Relaxed structures: Ca6GeO8

One point defect at a time was put into Ca6GeO8: O vacancy (5-fold site); Ge interstitial. The perfect cell has 30 atoms. Its lattice was held, and the atoms relaxed.

Ca6GeO8 (Fm-3m), relaxed in r2SCAN+D3(BJ):
{"group": "Fm-3m", "cell": {"a": 9.361}, "sites": [["Ca", "24d", 0, 0.25, 0.25], ["Ge", "4a", 0, 0, 0], ["O", "8c", 0.25, 0.25, 0.25], ["O", "24e", 0, 0, 0.2096]]}

A neutral O vacancy (5-fold site) in Ca6GeO8 (Fm-3m), 30-atom cell, relaxed in r2SCAN:
29
Lattice="4.6997 0 4.6997 4.6997 0 -4.6997 0 9.3994 0" pbc="T T T"
Ge 4.701 9.397 -4.692
O 4.69 9.397 -2.751
O 4.658 4.697 -2.632
Ca 4.682 2.389 -2.377
Ca 4.682 7.005 -2.377
Ca 7.026 9.397 -2.357
O 7.035 2.375 -2.322
Ca 2.426 4.697 -2.251
O 7.035 7.019 -2.322
Ca 2.357 9.397 -2.32
O 9.387 1.926 0.001
Ca 6.995 2.228 0.011
Ca 2.385 2.298 0.008
O 4.698 2.529 0.037
O 2.924 4.697 -0.024
O 4.698 6.865 0.037
Ca 2.385 7.096 0.008
Ca 6.995 7.166 0.011
O 9.387 7.468 0.001
O 1.981 9.397 0.009
O 7.393 9.397 0.007
Ge 4.811 4.697 0.194
O 4.705 4.697 2.104
Ca 2.228 4.697 2.199
Ca 4.684 2.334 2.385
O 7.032 2.364 2.353
O 7.032 7.03 2.353
Ca 4.684 7.06 2.385
O 4.688 9.397 2.757

A neutral O vacancy (5-fold site) in Ca6GeO8 (Fm-3m), 30-atom cell, relaxed in PBEsol:
29
Lattice="4.6801 0 4.6801 4.6801 0 -4.6801 0 9.3602 0" pbc="T T T"
Ge 4.683 9.358 -4.676
O 4.671 9.358 -2.73
O 4.646 4.677 -2.537
Ca 4.664 2.377 -2.364
Ca 4.664 6.978 -2.364
Ca 7.001 9.358 -2.353
O 7.008 2.363 -2.316
O 7.008 6.992 -2.316
Ca 2.347 9.358 -2.312
Ca 2.405 4.677 -2.238
O 9.348 1.937 -0.001
Ca 6.967 2.218 0.007
Ca 2.375 2.29 0.005
O 4.68 2.518 0.029
O 2.878 4.677 -0.02
O 4.68 6.837 0.029
Ca 2.375 7.065 0.005
Ca 6.967 7.137 0.007
O 9.348 7.418 -0.001
O 1.988 9.358 0.005
O 7.35 9.358 0.004
Ge 4.788 4.677 0.161
O 4.684 4.677 2.106
Ca 2.236 4.677 2.197
O 7.004 2.354 2.339
O 7.004 7.001 2.339
Ca 4.666 2.332 2.369
Ca 4.666 7.023 2.369
O 4.67 9.358 2.731

A neutral O vacancy (5-fold site) in Ca6GeO8 (Fm-3m), 30-atom cell, relaxed in r2SCAN+D3(BJ):
29
Lattice="4.6807 0 4.6807 4.6807 0 -4.6807 0 9.3615 0" pbc="T T T"
Ge 4.682 9.359 -4.673
O 4.671 9.359 -2.734
O 4.64 4.678 -2.625
Ca 4.663 2.378 -2.363
Ca 4.663 6.978 -2.363
O 7.008 2.366 -2.312
O 7.008 6.99 -2.312
Ca 2.347 9.359 -2.311
Ca 6.998 9.359 -2.346
Ca 2.412 4.678 -2.247
O 9.349 1.924 0.001
Ca 6.97 2.227 0.011
Ca 2.371 2.293 0.008
O 4.68 2.52 0.035
O 2.91 4.678 -0.026
O 4.68 6.836 0.035
Ca 2.371 7.063 0.008
Ca 6.97 7.129 0.011
O 9.349 7.432 0.001
O 1.976 9.359 0.009
O 7.361 9.359 0.007
Ge 4.795 4.678 0.188
O 4.686 4.678 2.099
Ca 2.222 4.678 2.196
O 7.002 2.355 2.343
O 7.002 7.001 2.343
Ca 4.665 2.324 2.373
Ca 4.665 7.032 2.373
O 4.669 9.359 2.741

A neutral O vacancy (5-fold site) in Ca6GeO8 (Fm-3m), 30-atom cell, relaxed in HSE06:
29
Lattice="4.6997 0 4.6997 4.6997 0 -4.6997 0 9.3993 0" pbc="T T T"
Ge 4.7 9.397 -4.693
O 4.69 9.397 -2.757
O 4.658 4.697 -2.621
Ca 4.682 2.391 -2.382
Ca 4.682 7.003 -2.382
Ca 7.025 9.397 -2.358
O 7.035 2.375 -2.322
Ca 2.431 4.697 -2.251
O 7.035 7.019 -2.322
Ca 2.358 9.397 -2.321
O 9.387 1.922 0
Ca 6.991 2.226 0.01
Ca 2.39 2.295 0.007
O 4.698 2.544 0.04
O 2.925 4.697 -0.023
O 4.698 6.85 0.04
Ca 2.39 7.099 0.007
Ca 6.991 7.168 0.01
O 9.387 7.472 0
O 1.977 9.397 0.008
O 7.398 9.397 0.006
Ge 4.806 4.697 0.198
O 4.704 4.697 2.101
Ca 2.225 4.697 2.201
Ca 4.684 2.335 2.388
O 7.032 2.364 2.352
O 7.032 7.03 2.352
Ca 4.684 7.059 2.388
O 4.688 9.397 2.762

A neutral Ge interstitial in Ca6GeO8 (Fm-3m), 30-atom cell, spin-polarized, relaxed in r2SCAN:
31
Lattice="4.6997 0 4.6997 4.6997 0 -4.6997 0 9.3994 0" pbc="T T T"
O 4.7 2.175 -4.6
O 4.7 7.471 -4.568
Ge 4.7 0.104 -4.425
O 4.7 0.111 -2.611
Ca 2.334 0.064 -2.3
Ca 7.066 0.064 -2.3
O 2.351 2.428 -2.277
O 7.048 2.428 -2.277
Ca 4.7 2.458 -2.259
Ca 2.362 4.783 -2.267
Ca 7.038 4.783 -2.267
O 2.353 7.117 -2.252
O 7.046 7.117 -2.252
Ca 4.7 7.122 -2.236
O 4.7 4.806 -1.836
O 1.737 0.119 -0.06
O 7.662 0.119 -0.06
Ca 2.352 2.42 0.073
Ca 7.047 2.42 0.073
O 4.7 2.815 0.094
Ge 4.7 4.733 0.109
O 2.768 4.793 0.093
O 6.631 4.793 0.093
Ca 2.357 7.162 0.095
Ca 7.042 7.162 0.095
O 4.7 6.846 0.155
Ge 4.7 9.143 0.226
O 4.7 4.767 2.055
O 4.7 0.028 2.152
Ca 4.7 2.434 2.455
Ca 4.7 7.058 2.531

A neutral Ge interstitial in Ca6GeO8 (Fm-3m), 30-atom cell, spin-polarized, relaxed in PBEsol:
31
Lattice="4.6801 0 4.6801 4.6801 0 -4.6801 0 9.3602 0" pbc="T T T"
O 4.68 2.12 -4.584
O 4.68 7.414 -4.576
Ge 4.68 0.086 -4.418
O 4.68 0.086 -2.571
Ca 2.339 0.073 -2.268
Ca 7.021 0.073 -2.268
O 2.341 2.416 -2.258
O 7.019 2.416 -2.258
Ca 2.349 4.758 -2.257
Ca 7.011 4.758 -2.257
O 2.342 7.095 -2.252
O 7.018 7.095 -2.252
Ca 4.68 2.448 -2.246
Ca 4.68 7.07 -2.246
O 4.68 4.765 -1.869
O 1.802 0.085 -0.011
O 7.558 0.085 -0.011
Ca 2.34 2.418 0.082
Ca 7.021 2.418 0.082
O 4.68 2.772 0.1
Ge 4.68 4.746 0.1
O 2.723 4.762 0.089
O 6.637 4.762 0.089
O 4.68 6.778 0.115
Ca 2.339 7.102 0.088
Ca 7.021 7.102 0.088
Ge 4.68 9.328 0.208
O 4.68 0.063 2.14
O 4.68 4.755 2.07
Ca 4.68 2.451 2.453
Ca 4.68 7.044 2.478

A neutral Ge interstitial in Ca6GeO8 (Fm-3m), 30-atom cell, spin-polarized, relaxed in r2SCAN+D3(BJ):
31
Lattice="4.6807 0 4.6807 4.6807 0 -4.6807 0 9.3615 0" pbc="T T T"
O 4.681 2.167 -4.581
O 4.681 7.435 -4.55
Ge 4.681 0.106 -4.411
O 4.681 0.111 -2.597
Ca 2.326 0.065 -2.292
Ca 7.035 0.065 -2.292
O 2.342 2.417 -2.267
O 7.019 2.417 -2.267
Ca 2.352 4.763 -2.258
Ca 7.009 4.763 -2.258
Ca 4.681 2.45 -2.25
O 2.343 7.089 -2.244
Ca 4.681 7.093 -2.228
O 7.018 7.089 -2.244
O 4.681 4.785 -1.835
O 1.736 0.116 -0.059
O 7.626 0.116 -0.059
Ca 2.345 2.411 0.073
Ca 7.017 2.411 0.073
O 4.681 2.8 0.095
Ge 4.681 4.722 0.108
O 2.75 4.772 0.092
O 6.611 4.772 0.092
Ca 2.346 7.132 0.094
Ca 7.016 7.132 0.094
O 4.681 6.804 0.152
Ge 4.681 9.123 0.224
O 4.681 0.032 2.149
O 4.681 4.748 2.052
Ca 4.681 2.426 2.448
Ca 4.681 7.03 2.522
